La6SbBiAs4 (C2)

This crystal was modelled from La6SbBi5 (C2/m) by replacing 80% of the Bi by As in an ordered pattern.

How was it computed?
Structure relaxed by PBEsol in the program VASP. Also run on that structure: r2SCAN (VASP). Relaxed separately: the machine-learned potential PET-OMAD-S.

Computing times, on virtual CPUs of a shared Intel Xeon server
Method | k-points | One run
PBEsol (VASP) | 5×5×5 | 4.5 min on 12 CPUs
r2SCAN (VASP) | 5×5×5 | 14 min on 8 CPUs
PET-OMAD-S | n/a | under 1 s on 1 CPU
One run is the wall time to compute the 12-atom cell from scratch, at fixed geometry with those k-points, plus any analysis of its bands, orbitals and charges, which differs between methods.

The density of states is a broadened average over interpolated bands, and can be 20% or more from the value at the Fermi level itself.

Where are the atoms?
{"space_group": "C2 (No. 5)", "abc_angstrom": [7.664, 13.237, 7.622], "angles": [90, 109.37, 90], "sites": [["Sb", "2b", 0, 0.4954, 0.5], ["La", "4c", 0.2335, 0.0065, 0.7476], ["La", "4c", 0.233, 0.8283, 0.2503], ["La", "4c", 0.2519, 0.1652, 0.2512], ["As", "2a", 0, 0.0004, 0], ["Bi", "2a", 0, 0.3373, 0], ["As", "2a", 0, 0.664, 0], ["As", "2b", 0, 0.1699, 0.5], ["As", "2b", 0, 0.833, 0.5]]}

What does the calculation predict?
Property | Method and value
Formation energy (eV/atom) | PBEsol gives −1.387, PET-OMAD-S gives −1.234
Volume per atom (Å³) | PBEsol gives 30.39, PET-OMAD-S gives 30.87
Bulk modulus (GPa) | PET-OMAD-S gives 61
Density of states within 0.4 eV of E_F (states/eV per atom) | PBEsol gives 0.23, r2SCAN gives 0.13

It has no band gap in PBEsol. PBEsol in the program GPAW has no result, as it didn't converge within the allowed steps.

What is known of its stability?
At 0 K, PET-OMAD-S finds no imaginary vibration at the zone centre. Its PBEsol energy of mixing from La6SbBi5 and La6SbAs5 in the C2/m structure is +16 meV/atom.